Relaxed structures: MgScGaSnN4

In strained MgScGaSnN4, one N atom in 16 (next to 1 Ga, 2 Mg and 1 Sn) was replaced by C or Si. All runs used one cell of 32 atoms, in which the atoms and the lattice normal to the strained plane relaxed.

MgScGaSnN4 (Pm), under +3.6% of biaxial strain in the (100) plane (on the ordered crystal's own axes), relaxed in PBEsol:
{"group": "Pm", "cell": {"a": 5.129, "b": 3.491, "c": 6.116, "beta": 90.19}, "sites": [["Ga", "1a", 0.4973, 0, 0.3396], ["Mg", "1b", 0.9873, 0.5, 0.4883], ["N", "1a", 0.3963, 0, 0.0121], ["N", "1a", 0.875, 0, 0.3308], ["N", "1b", 0.4019, 0.5, 0.4892], ["N", "1b", 0.8945, 0.5, 0.8341], ["Sc", "1b", 0.4775, 0.5, 0.8242], ["Sn", "1a", 0.987, 0, 0.0151]]}

C substituting for N (next to 1 Ga, 2 Mg and 1 Sn) in MgScGaSnN4 (Pm), under +3.6% of biaxial strain in the (100) plane (on the ordered crystal's own axes), 1 in 16, spin-polarized, relaxed in PBEsol:
32
Lattice="0 -6.1061 -5.2075 0 -6.1249 5.1877 -6.9811 -0.0094 5.1976" pbc="T T T"
N 0 -6.07 -3.207
Sc -1.742 -7.169 -2.688
Ga 0 -4.05 -2.667
N 0 -10.227 -0.689
N -3.452 -4.089 -0.67
C 0 -4.075 -0.701
N -1.752 -7.145 -0.556
Mg -1.75 -9.257 -0.103
Sn -3.478 -6.018 -0.058
Sn 0 -6.051 -0.039
Mg -1.791 -3.046 0.014
N -1.758 -9.253 2.019
N -3.492 -6.042 2.04
N -5.223 -3.138 2.028
N -5.222 -9.232 2.11
N 0 -6.078 2.072
N -1.759 -3.117 2.12
Sc -5.239 -7.178 2.51
Sc -1.754 -7.212 2.477
Ga -3.467 -10.165 2.576
Ga 0 -4.057 2.578
Ga -3.514 -4.049 2.586
N -3.529 -4.099 4.528
N -5.229 -7.154 4.642
N -1.775 -7.121 4.61
N -5.206 -1.006 4.62
Mg -5.231 -9.267 5.094
Sn 0 -6.06 5.098
Sn -3.503 -6.027 5.139
Mg -5.19 -3.055 5.212
N -3.489 -6.052 7.238
Sc -5.227 -7.221 7.674

Si substituting for N (next to 1 Ga, 2 Mg and 1 Sn) in MgScGaSnN4 (Pm), under +3.6% of biaxial strain in the (100) plane (on the ordered crystal's own axes), 1 in 16, spin-polarized, relaxed in PBEsol:
32
Lattice="0 -6.1274 -5.3866 0 -6.1037 5.3178 -6.9811 0.0118 5.3522" pbc="T T T"
N 0 -6.117 -3.442
Ga 0 -4.101 -3.056
Sc -1.736 -7.136 -2.731
N 0 -10.307 -0.785
Si 0 -3.795 -0.758
N -3.457 -4.103 -0.742
N -1.753 -7.162 -0.611
Mg -1.735 -9.283 -0.233
Sn 0 -6.125 0.032
Sn -3.438 -6 -0.042
Mg -2.128 -2.899 0.228
N -1.814 -9.263 1.89
N -5.167 -3.148 1.924
N -3.48 -6.047 2.062
N -5.185 -9.19 2.235
N 0 -6.149 2.168
N -1.797 -3.074 2.269
Ga -3.429 -10.183 2.639
Sc -1.777 -7.267 2.567
Sc -5.245 -7.124 2.622
Ga 0 -4.065 2.65
Ga -3.552 -4.067 2.673
N -3.524 -4.091 4.61
N -5.228 -7.15 4.742
N -1.861 -7.096 4.699
N -5.12 -0.98 4.733
Mg -5.246 -9.271 5.119
Sn 0 -6.147 5.165
Sn -3.543 -5.988 5.31
Mg -4.853 -2.887 5.58
N -3.501 -6.035 7.414
Sc -5.205 -7.255 7.919
